Hexagonal Ta2Al3C4 from first principles

This crystal was derived from Zr2Al3C4 (P63/mmc) by replacing Zr by Ta.

Method
We optimised the atoms and lattice with plane-wave PBE in VASP, keeping the symmetry. For comparison we relaxed it with the machine-learned potential PET-OMAD-S.

Computing times, on virtual CPUs of a shared server
Method | k-points | One run
PBE (VASP) | 11×11×2 | 2.1 min on 4 CPUs
PET-OMAD-S | n/a | under 1 s on 1 CPU
One run is the wall time to compute the 18-atom cell from scratch, at fixed geometry with those k-points, plus any analysis of its bands, orbitals and charges, which differs between methods.

The density of states is a broadened average over interpolated bands, and can be 20% or more from the value at the Fermi level itself. The formation energy's elemental references include diamond-cubic C.

Structure
The crystal is hexagonal, P63/mmc (No. 194), with a = 3.294 Å, c = 21.633 Å. Its sites are C 4f (2/3, 1/3, 0.1237), 2a (0, 0, 0), 2b (0, 0, 1/4); Al 4e (0, 0, 0.1557), 2d (2/3, 1/3, 1/4); Ta 4f (1/3, 2/3, 0.0525).

Properties
Formation energy (eV/atom): PBE gives −0.308, PET-OMAD-S gives −0.323
Volume per atom (Å³): PBE gives 11.30, PET-OMAD-S gives 11.03
Bulk modulus (GPa): PET-OMAD-S gives 214
Density of states within 0.4 eV of E_F (states/eV per atom): PBE gives 0.14

It has no band gap in PBE, and the states at the Fermi level are mainly Ta d.

Stability
At 0 K, PET-OMAD-S finds it unstable, with imaginary vibration in a supercell of 72 atoms (down to 37i cm⁻¹).